Relaxed structures: MgSnSi2O7

In MgSnSi2O7, every Sn atom was replaced by Ge or Hf. Each began in the structure of MgSnSi2O7, and the atoms and the lattice relaxed within its symmetry.

MgGeSi2O7 (C2), held on the lattice of MgSnSi2O7, relaxed in PBE:
{"group": "C2", "cell": {"a": 6.562, "b": 8.478, "c": 4.727, "beta": 103.58}, "sites": [["Ge", "2a", 0, 0.6745, 0], ["Mg", "2a", 0, 0.3016, 0], ["O", "2b", 0, 0.0611, 0.5], ["O", "4c", 0.1083, 0.4949, 0.275], ["O", "4c", 0.1847, 0.8321, 0.2313], ["O", "4c", 0.2444, 0.6504, 0.8167], ["Si", "4c", 0.2145, 0.004, 0.4051]]}
